Relaxed structures from a DFT study of Na on Sb's site in Sb2Te3 (R-3m)

They can include metastable forms and reference structures, such as a clean host or a free molecule. Learned potentials proposed many of the starting structures, and made any amorphous part.

A periodic cell (1 Na, 19 Sb and 30 Te atoms, charge -2), relaxed in r2SCAN+rVV10:
50
Lattice="10.7161 -3.7122 0 -4.2864 2.4748 -10.3073 0 14.8487 0" pbc="T T T"
Sb -2.177 8.647 -8.385
Sb 2.121 8.683 -8.373
Sb 6.426 8.654 -8.369
Na 2.15 1.244 -8.345
Sb 0.055 4.936 -8.288
Sb 4.229 4.922 -8.317
Sb -0.022 12.435 -8.288
Sb 4.312 12.425 -8.293
Sb -2.081 16.038 -8.316
Sb 6.417 1.169 -8.247
Te 4.267 7.446 -6.685
Te -0.053 7.475 -6.654
Te -2.195 11.118 -6.657
Te 6.409 11.111 -6.655
Te 4.347 -0.025 -6.609
Te -2.104 3.715 -6.592
Te 6.396 3.722 -6.623
Te 2.12 3.815 -6.623
Te 2.126 11.174 -6.626
Te -0.075 14.823 -6.63
Te 6.473 -1.265 -3.7
Te 4.31 2.449 -3.674
Te 0.025 2.458 -3.693
Te 8.589 2.458 -3.698
Te 2.16 6.217 -3.677
Te 6.439 6.174 -3.699
Te 0.005 9.902 -3.689
Te 4.309 9.91 -3.687
Te 8.577 9.884 -3.681
Te 2.164 13.613 -3.702
Sb 8.593 -2.461 -1.975
Sb 6.456 1.226 -1.968
Sb 4.267 4.963 -1.975
Sb 8.54 4.96 -2.011
Sb 2.123 8.636 -1.977
Sb -0.002 12.4 -1.983
Sb 4.301 12.374 -1.993
Sb 2.177 1.232 -1.939
Sb -0.023 4.917 -1.945
Sb 6.438 8.717 -1.948
Te 0.005 0.008 -0.008
Te 4.298 0.004 -0.016
Te 8.58 -0.003 -0.026
Te 2.134 3.719 -0.036
Te 6.427 3.717 -0.017
Te -0.012 7.427 -0.043
Te 4.272 7.426 -0.004
Te 8.562 7.425 -0.021
Te 6.435 11.141 -0.043
Te 2.15 11.157 -0.008

A periodic cell (1 Na, 37 Sb and 57 Te atoms, charge -2), relaxed in r2SCAN+rVV10:
95
Lattice="-4.2864 9.8991 -10.3073 -15.0026 3.7122 0 -4.2864 12.3739 10.3073" pbc="T T T"
Te -4.287 9.894 -10.303
Sb -17.169 12.368 -8.345
Sb -12.866 12.367 -8.342
Sb -8.585 12.375 -8.343
Te -4.29 7.418 -6.651
Te -15.009 11.147 -6.652
Te -10.712 11.145 -6.656
Te -6.435 11.136 -6.659
Te -17.156 14.842 -6.656
Te -12.881 14.818 -6.657
Te -8.566 14.859 -6.613
Te -10.708 6.196 -3.634
Te -6.414 6.192 -3.624
Te -17.141 9.918 -3.616
Te -12.852 9.91 -3.626
Te -8.559 9.904 -3.63
Te -4.282 9.906 -3.61
Te -15.013 13.61 -3.604
Te -10.724 13.612 -3.646
Te -6.415 13.617 -3.621
Te -17.145 17.309 -3.593
Te -12.885 17.304 -3.649
Te -8.56 17.323 -3.635
Sb -12.851 4.96 -1.965
Sb -10.684 8.686 -1.952
Sb -12.867 19.765 -1.97
Sb -8.584 19.8 -1.967
Sb -8.54 4.964 -1.948
Sb -4.265 5.009 -1.911
Sb -14.988 8.674 -1.935
Sb -6.39 8.683 -1.903
Sb -17.125 12.391 -1.908
Sb -12.811 12.388 -1.938
Sb -8.522 12.366 -1.923
Sb -19.269 16.082 -1.903
Sb -15.018 16.065 -1.893
Sb -10.727 16.063 -1.949
Sb -6.426 16.084 -1.94
Sb -17.12 19.804 -1.925
Te -10.72 3.706 0.003
Te -6.432 3.707 0.003
Te -2.139 3.716 0.011
Te -12.855 7.423 0.007
Te -8.571 7.416 0.022
Te -4.295 7.416 -0.002
Te -10.701 11.132 0.005
Te -6.444 11.136 -0.007
Te -15 11.151 0.033
Te -17.147 14.847 0.029
Te -12.828 14.834 0.027
Te -8.568 14.854 0
Te -19.282 18.559 0.04
Te -14.979 18.567 0.038
Te -10.717 18.557 0.012
Te -21.43 22.277 0.017
Te -17.14 22.27 0.017
Te -12.851 22.277 0.012
Sb -15.02 6.174 1.96
Sb -10.726 6.17 1.962
Sb -17.134 9.949 2.047
Sb -12.85 9.89 1.954
Na -4.276 9.888 1.97
Sb -10.702 13.589 1.974
Sb -6.381 13.587 2.047
Sb -12.9 17.289 1.968
Sb -8.594 17.304 1.968
Sb -19.302 21.041 1.97
Sb -15.017 21.018 1.974
Sb -10.737 21.009 1.965
Sb -6.447 6.233 2.063
Sb -8.526 9.849 2.052
Sb -15.055 13.543 2.063
Sb -17.221 17.298 2.064
Te -14.981 8.643 3.641
Te -10.74 8.651 3.643
Te -6.492 8.61 3.72
Te -17.063 12.323 3.725
Te -8.545 12.347 3.695
Te -12.817 12.363 3.661
Te -15.004 16.072 3.696
Te -10.707 16.066 3.658
Te -6.44 16.101 3.659
Te -19.288 16.163 3.707
Te -17.13 19.828 3.669
Te -12.857 19.787 3.657
Te -14.963 11.11 6.705
Te -10.72 11.124 6.676
Te -6.426 11.139 6.67
Te -17.138 14.844 6.666
Te -12.85 14.849 6.675
Te -8.563 14.846 6.669
Te -19.289 18.605 6.688
Sb -14.983 13.606 8.356
Sb -10.677 13.647 8.353
Sb -6.436 13.642 8.366

A periodic cell (1 Na, 37 Sb and 57 Te atoms, charge -2), relaxed in r2SCAN+rVV10:
95
Lattice="-4.2864 9.8991 -10.3073 -15.0026 3.7122 0 -4.2864 12.3739 10.3073" pbc="T T T"
Te -4.284 9.892 -10.302
Sb -17.157 12.375 -8.325
Sb -12.857 12.38 -8.319
Sb -8.576 12.382 -8.326
Te -4.292 7.42 -6.617
Te -15.005 11.149 -6.614
Te -10.717 11.149 -6.615
Te -6.438 11.138 -6.622
Te -17.159 14.846 -6.617
Te -12.879 14.836 -6.612
Te -8.576 14.867 -6.579
Te -10.704 6.192 -3.671
Te -6.414 6.193 -3.655
Te -12.85 9.907 -3.663
Te -8.555 9.905 -3.66
Te -10.725 13.614 -3.67
Te -6.409 13.603 -3.654
Te -8.562 17.318 -3.679
Te -17.143 9.918 -3.646
Te -4.278 9.905 -3.642
Te -15.012 13.615 -3.64
Te -17.143 17.306 -3.633
Te -12.885 17.299 -3.641
Sb -12.86 4.951 -1.984
Sb -8.55 4.958 -1.964
Sb -15.001 8.669 -1.954
Sb -10.691 8.677 -1.967
Sb -12.826 12.377 -1.954
Sb -10.733 16.053 -1.958
Sb -6.436 16.076 -1.965
Sb -17.136 19.795 -1.951
Sb -12.877 19.758 -1.979
Sb -8.595 19.791 -1.992
Sb -4.276 5.006 -1.921
Sb -6.398 8.678 -1.916
Sb -17.135 12.396 -1.914
Sb -8.523 12.358 -1.93
Sb -19.269 16.07 -1.91
Sb -15.018 16.064 -1.915
Te -10.718 3.706 0.005
Te -6.431 3.703 -0.003
Te -2.139 3.709 0.007
Te -12.855 7.423 0.009
Te -8.573 7.415 0.018
Te -4.295 7.417 -0.004
Te -10.711 11.136 0.002
Te -6.438 11.134 -0.005
Te -15.004 11.151 0.038
Te -17.15 14.845 0.021
Te -12.837 14.839 0.024
Te -8.563 14.851 0.001
Te -19.284 18.558 0.038
Te -14.984 18.56 0.033
Te -10.718 18.555 0.016
Te -21.426 22.271 0.016
Te -17.141 22.271 0.017
Te -12.848 22.282 0.013
Sb -15.01 6.183 1.979
Sb -10.716 6.179 1.985
Sb -12.842 9.893 1.978
Na -4.274 9.899 1.985
Sb -10.695 13.594 1.992
Sb -12.89 17.295 1.984
Sb -8.583 17.307 1.984
Sb -19.292 21.048 1.985
Sb -15.007 21.024 1.99
Sb -10.725 21.018 1.979
Sb -6.434 6.244 2.068
Sb -8.516 9.852 2.067
Sb -17.126 9.958 2.07
Sb -15.047 13.559 2.072
Sb -6.371 13.592 2.068
Sb -17.21 17.299 2.068
Te -14.986 8.643 3.69
Te -10.733 8.649 3.692
Te -6.49 8.617 3.721
Te -17.066 12.332 3.746
Te -8.548 12.345 3.729
Te -12.821 12.366 3.695
Te -15.016 16.075 3.733
Te -10.71 16.069 3.694
Te -6.44 16.102 3.695
Te -19.286 16.168 3.741
Te -17.133 19.823 3.698
Te -12.857 19.79 3.693
Te -10.714 11.118 6.642
Te -6.42 11.123 6.628
Te -17.141 14.843 6.62
Te -12.844 14.845 6.635
Te -8.565 14.844 6.635
Te -14.963 11.111 6.655
Te -19.283 18.603 6.651
Sb -14.992 13.601 8.332
Sb -10.686 13.64 8.341
Sb -6.444 13.634 8.341

A periodic cell (1 Na, 19 Sb and 30 Te atoms, charge -1, net moment 1 μB), relaxed in HSE06:
50
Lattice="10.7161 -3.7122 0 -4.2864 2.4748 -10.3073 0 14.8487 0" pbc="T T T"
Sb -2.192 8.645 -8.391
Sb 6.406 8.644 -8.367
Sb 2.107 8.677 -8.386
Na 2.152 1.236 -8.326
Sb 0.034 4.943 -8.284
Sb 4.212 4.924 -8.303
Sb -0.039 12.416 -8.281
Sb 4.312 12.404 -8.289
Sb -2.09 16.031 -8.306
Sb 6.41 1.164 -8.226
Te 4.256 7.447 -6.702
Te -0.059 7.483 -6.686
Te -2.204 11.122 -6.677
Te 6.405 11.097 -6.674
Te 2.119 11.18 -6.66
Te 4.39 -0.069 -6.612
Te -2.11 3.712 -6.607
Te 6.389 3.722 -6.641
Te 2.105 3.873 -6.635
Te -0.108 14.785 -6.64
Te 6.463 -1.264 -3.674
Te 0.008 2.464 -3.671
Te 4.299 2.453 -3.655
Te 8.574 2.452 -3.677
Te 2.16 6.234 -3.659
Te 6.429 6.151 -3.703
Te 0.007 9.903 -3.662
Te 4.299 9.923 -3.669
Te 8.588 9.887 -3.668
Te 2.163 13.609 -3.669
Sb 8.591 -2.459 -1.975
Sb 6.454 1.225 -1.974
Sb -0.024 4.921 -1.951
Sb 4.259 4.96 -1.978
Sb 8.531 4.967 -2.033
Sb 2.115 8.642 -1.977
Sb 6.439 8.715 -1.982
Sb 0.005 12.41 -1.972
Sb 4.314 12.381 -1.982
Sb 2.178 1.235 -1.948
Te 2.129 3.735 -0.05
Te -0.01 7.435 -0.055
Te 6.438 11.101 -0.066
Te 0.005 0.019 -0.01
Te 4.275 0.014 -0.018
Te 8.594 0.013 -0.041
Te 6.417 3.713 -0.02
Te 4.274 7.416 -0.016
Te 8.556 7.422 -0.033
Te 2.144 11.168 -0.003

A periodic cell (1 Na, 19 Sb and 30 Te atoms, charge -2), relaxed in DD-RSH-CAM:
50
Lattice="10.7161 -3.7122 0 -4.2864 2.4748 -10.3073 0 14.8487 0" pbc="T T T"
Sb -2.177 8.646 -8.383
Sb 6.416 8.649 -8.368
Sb 2.124 8.69 -8.377
Na 2.151 1.24 -8.342
Sb 6.422 1.173 -8.251
Sb 0.045 4.928 -8.287
Sb 4.232 4.92 -8.316
Sb -0.015 12.43 -8.293
Sb 4.31 12.417 -8.294
Sb -2.069 16.039 -8.319
Te 4.252 7.435 -6.696
Te -0.043 7.472 -6.673
Te -2.194 11.13 -6.675
Te 6.42 11.119 -6.676
Te 4.376 -0.041 -6.6
Te -2.121 3.708 -6.588
Te 6.388 3.719 -6.631
Te 2.119 3.839 -6.627
Te 2.118 11.176 -6.638
Te -0.094 14.801 -6.622
Te 6.476 -1.251 -3.704
Te 0.014 2.462 -3.677
Te 4.321 2.452 -3.653
Te 8.583 2.452 -3.677
Te 2.172 6.212 -3.677
Te 6.43 6.162 -3.691
Te 0.02 9.908 -3.68
Te 4.309 9.911 -3.663
Te 8.591 9.898 -3.676
Te 2.162 13.604 -3.684
Sb 8.584 -2.457 -1.97
Sb 6.451 1.222 -1.962
Sb 4.259 4.965 -1.971
Sb 8.543 4.969 -2.016
Sb 2.115 8.626 -1.978
Sb 6.447 8.713 -1.955
Sb -0.009 12.399 -1.98
Sb 4.312 12.384 -1.991
Sb 2.176 1.239 -1.946
Sb -0.015 4.924 -1.946
Te 6.435 11.123 -0.053
Te 0.005 0.008 -0.01
Te 4.281 0.014 -0.024
Te 8.589 0.011 -0.04
Te 2.131 3.723 -0.04
Te 6.427 3.719 -0.016
Te -0.012 7.425 -0.041
Te 4.272 7.421 -0.007
Te 8.561 7.423 -0.022
Te 2.15 11.159 -0.005

A periodic cell (1 Na, 19 Sb and 30 Te atoms, charge -1, net moment 1 μB), relaxed in DD-RSH-CAM:
50
Lattice="10.7161 -3.7122 0 -4.2864 2.4748 -10.3073 0 14.8487 0" pbc="T T T"
Sb -2.193 8.648 -8.383
Sb 6.406 8.644 -8.36
Sb 2.106 8.679 -8.377
Na 2.151 1.238 -8.319
Sb 0.034 4.943 -8.276
Sb 4.212 4.922 -8.297
Sb -0.037 12.417 -8.274
Sb 4.308 12.406 -8.282
Sb -2.091 16.036 -8.298
Sb 6.406 1.168 -8.219
Te 4.25 7.446 -6.677
Te -0.062 7.484 -6.658
Te 4.369 -0.056 -6.586
Te -2.113 3.712 -6.574
Te 6.389 3.725 -6.61
Te 2.102 3.856 -6.607
Te -2.207 11.121 -6.647
Te 6.404 11.098 -6.646
Te 2.118 11.179 -6.629
Te -0.094 14.798 -6.616
Te 6.467 -1.265 -3.708
Te 8.578 2.45 -3.706
Te 0.015 2.462 -3.7
Te 4.303 2.45 -3.681
Te 2.156 6.229 -3.687
Te 6.43 6.153 -3.732
Te 0.01 9.905 -3.689
Te 4.3 9.921 -3.697
Te 8.59 9.886 -3.699
Te 2.165 13.61 -3.7
Sb 8.592 -2.461 -1.986
Sb 2.178 1.233 -1.955
Sb 6.455 1.222 -1.98
Sb -0.022 4.922 -1.958
Sb 4.259 4.959 -1.986
Sb 8.534 4.964 -2.039
Sb 2.118 8.642 -1.984
Sb 6.441 8.71 -1.99
Sb 0.006 12.408 -1.98
Sb 4.313 12.381 -1.992
Te -0.014 7.434 -0.053
Te 6.441 11.107 -0.068
Te 0.007 0.018 -0.007
Te 4.279 0.01 -0.018
Te 8.589 0.009 -0.038
Te 2.129 3.732 -0.046
Te 6.416 3.713 -0.02
Te 4.274 7.422 -0.013
Te 8.556 7.424 -0.031
Te 2.145 11.166 -0.002

A periodic cell (1 Na, 19 Sb and 30 Te atoms, charge -2), relaxed in HSE06:
50
Lattice="10.7161 -3.7122 0 -4.2864 2.4748 -10.3073 0 14.8487 0" pbc="T T T"
Sb -2.174 8.647 -8.41
Sb 2.119 8.683 -8.398
Sb 6.426 8.65 -8.394
Na 2.158 1.241 -8.344
Sb 6.431 1.158 -8.262
Sb 0.05 4.944 -8.31
Sb 4.226 4.933 -8.332
Sb -0.029 12.426 -8.309
Sb 4.331 12.416 -8.313
Sb -2.081 16.022 -8.341
Te 6.39 3.715 -6.681
Te 2.117 3.878 -6.653
Te 4.268 7.45 -6.741
Te -0.052 7.478 -6.712
Te -2.2 11.119 -6.714
Te 6.412 11.103 -6.712
Te 2.125 11.18 -6.687
Te -0.126 14.783 -6.655
Te 4.414 -0.069 -6.625
Te -2.098 3.711 -6.639
Te 6.441 6.161 -3.655
Te 6.469 -1.259 -3.643
Te 4.307 2.445 -3.616
Te 0.008 2.466 -3.643
Te 8.575 2.459 -3.645
Te 2.177 6.218 -3.632
Te 0.008 9.899 -3.633
Te 4.313 9.922 -3.628
Te 8.583 9.897 -3.624
Te 2.162 13.607 -3.641
Sb 4.265 4.967 -1.951
Sb 8.528 4.964 -1.997
Sb 2.116 8.625 -1.96
Sb -0.005 12.401 -1.958
Sb 4.305 12.376 -1.967
Sb 8.593 -2.453 -1.945
Sb 2.173 1.24 -1.93
Sb 6.456 1.23 -1.947
Sb -0.028 4.92 -1.928
Sb 6.438 8.719 -1.938
Te 2.128 3.731 -0.051
Te 6.436 11.113 -0.054
Te 0.004 0.009 -0.014
Te 4.272 0.024 -0.025
Te 8.6 0.021 -0.045
Te 6.428 3.72 -0.017
Te -0.002 7.428 -0.048
Te 4.274 7.413 -0.013
Te 8.559 7.417 -0.027
Te 2.15 11.16 -0.008

A periodic cell (1 Na, 19 Sb and 30 Te atoms, charge -1, atomic moments summing to 0.7 μB), relaxed in HSE06:
50
Lattice="10.7161 -3.7122 0 -4.2864 2.4748 -10.3073 0 14.8487 0" pbc="T T T"
Sb -2.193 8.645 -8.399
Sb 6.403 8.645 -8.377
Sb 2.107 8.677 -8.394
Na 2.154 1.238 -8.326
Sb 0.033 4.947 -8.295
Sb 4.21 4.927 -8.314
Sb -0.043 12.415 -8.293
Sb 4.316 12.4 -8.3
Sb -2.091 16.03 -8.316
Sb 6.413 1.163 -8.235
Te 6.386 3.723 -6.658
Te 4.256 7.445 -6.721
Te -0.06 7.483 -6.703
Te -2.207 11.122 -6.697
Te 6.405 11.094 -6.691
Te 2.118 11.185 -6.681
Te -0.123 14.773 -6.651
Te 4.409 -0.081 -6.623
Te -2.107 3.712 -6.624
Te 2.103 3.892 -6.648
Te 6.46 -1.263 -3.66
Te 0.002 2.465 -3.655
Te 8.574 2.454 -3.658
Te 6.431 6.149 -3.683
Te 4.299 9.925 -3.653
Te 8.591 9.889 -3.651
Te 4.301 2.453 -3.632
Te 2.166 6.237 -3.646
Te 0.008 9.901 -3.642
Te 2.163 13.607 -3.649
Sb 8.59 -2.459 -1.966
Sb 6.456 1.224 -1.965
Sb 4.258 4.961 -1.968
Sb 8.53 4.966 -2.021
Sb 2.117 8.64 -1.966
Sb 6.439 8.715 -1.976
Sb 0.004 12.408 -1.961
Sb 4.314 12.379 -1.973
Sb 2.175 1.236 -1.942
Sb -0.021 4.923 -1.945
Te 2.13 3.738 -0.051
Te -0.008 7.435 -0.056
Te 6.44 11.095 -0.064
Te 0.005 0.018 -0.01
Te 4.271 0.018 -0.021
Te 8.6 0.017 -0.044
Te 6.415 3.714 -0.021
Te 4.274 7.414 -0.016
Te 8.553 7.421 -0.035
Te 2.143 11.167 -0.004

A periodic cell (Sb2Te3), relaxed in DD-RSH-CAM:
{"group": "P-1", "cell": {"a": 4.286, "b": 4.286, "c": 10.6, "alpha": 78.34, "beta": 90.0, "gamma": 60.0}, "sites": [["Sb", "2i", 0.3965, 0.2091, 0.1884], ["Te", "1a", 0, 0, 0], ["Te", "2i", 0.2184, 0.5708, 0.6492]]}

A periodic cell (1 Na, 19 Sb and 30 Te atoms, charge -2), relaxed in DD-RSH-CAM:
50
Lattice="10.7161 -3.7122 0 -4.2864 2.4748 -10.3073 0 14.8487 0" pbc="T T T"
Na 2.1 1.333 -8.35
Sb -2.179 8.642 -8.424
Sb 6.425 8.64 -8.405
Sb 2.122 8.685 -8.414
Sb -2.073 16.012 -8.355
Sb 6.442 1.152 -8.251
Sb 0.042 4.95 -8.304
Sb 4.236 4.94 -8.331
Sb -0.019 12.418 -8.304
Sb 4.331 12.408 -8.319
Te 4.379 -0.049 -6.662
Te 6.391 3.714 -6.675
Te 4.272 7.443 -6.745
Te -0.053 7.483 -6.719
Te -2.196 11.113 -6.725
Te 6.42 11.098 -6.722
Te 2.126 11.173 -6.683
Te -0.118 14.782 -6.663
Te -2.102 3.709 -6.631
Te 2.119 3.907 -6.642
Te 6.476 -1.26 -3.642
Te 4.311 2.443 -3.618
Te 0.01 2.454 -3.64
Te 8.57 2.45 -3.641
Te 2.183 6.227 -3.636
Te 6.438 6.16 -3.648
Te 0.01 9.898 -3.633
Te 4.318 9.923 -3.617
Te 8.585 9.891 -3.62
Te 2.163 13.6 -3.64
Sb 8.527 4.965 -2
Sb 2.107 8.61 -1.958
Sb 4.314 12.375 -1.965
Sb 8.594 -2.458 -1.941
Sb 2.185 1.236 -1.931
Sb 6.456 1.221 -1.941
Sb -0.029 4.911 -1.92
Sb 4.261 4.963 -1.944
Sb 6.449 8.731 -1.921
Sb -0.003 12.395 -1.948
Te 2.131 3.724 -0.052
Te -0.005 7.423 -0.051
Te 0.005 0.005 -0.01
Te 4.268 0.025 -0.028
Te 8.595 0.013 -0.047
Te 6.428 3.718 -0.014
Te 4.274 7.41 -0.008
Te 8.563 7.413 -0.026
Te 6.438 11.128 -0.047
Te 2.156 11.157 -0.003

A periodic cell (1 Na, 19 Sb and 30 Te atoms, charge -1, atomic moments summing to 0.8 μB), relaxed in DD-RSH-CAM:
50
Lattice="10.7161 -3.7122 0 -4.2864 2.4748 -10.3073 0 14.8487 0" pbc="T T T"
Sb -2.197 8.645 -8.421
Sb 6.405 8.633 -8.393
Sb 2.101 8.679 -8.418
Na 2.104 1.333 -8.349
Sb 4.21 4.942 -8.308
Sb 0.023 4.959 -8.293
Sb -0.04 12.402 -8.286
Sb 4.327 12.393 -8.311
Sb -2.085 16.01 -8.34
Sb 6.431 1.151 -8.222
Te 6.386 3.72 -6.654
Te 4.258 7.449 -6.73
Te -0.066 7.492 -6.713
Te -2.213 11.111 -6.699
Te 6.409 11.084 -6.704
Te 2.12 11.181 -6.678
Te -0.116 14.769 -6.654
Te 4.378 -0.065 -6.647
Te -2.104 3.704 -6.606
Te 2.1 3.922 -6.623
Te 6.469 -1.261 -3.655
Te 8.565 2.44 -3.66
Te 6.436 6.148 -3.686
Te 4.301 2.447 -3.628
Te 0.003 2.46 -3.647
Te 2.175 6.237 -3.649
Te 0.014 9.892 -3.639
Te 4.309 9.931 -3.639
Te 8.595 9.887 -3.643
Te 2.165 13.598 -3.646
Sb 8.598 -2.46 -1.952
Sb 6.46 1.22 -1.958
Sb 4.257 4.962 -1.953
Sb 8.521 4.965 -2.029
Sb 2.103 8.616 -1.961
Sb 6.45 8.729 -1.956
Sb 4.322 12.376 -1.967
Sb 2.187 1.232 -1.942
Sb -0.029 4.915 -1.93
Sb 0.006 12.405 -1.941
Te 8.602 0.023 -0.059
Te 2.13 3.738 -0.062
Te -0.004 7.432 -0.058
Te 6.44 11.101 -0.067
Te 0.008 0.014 -0.012
Te 4.255 0.028 -0.028
Te 6.417 3.714 -0.015
Te 4.278 7.403 -0.013
Te 8.557 7.409 -0.035
Te 2.147 11.166 0.001
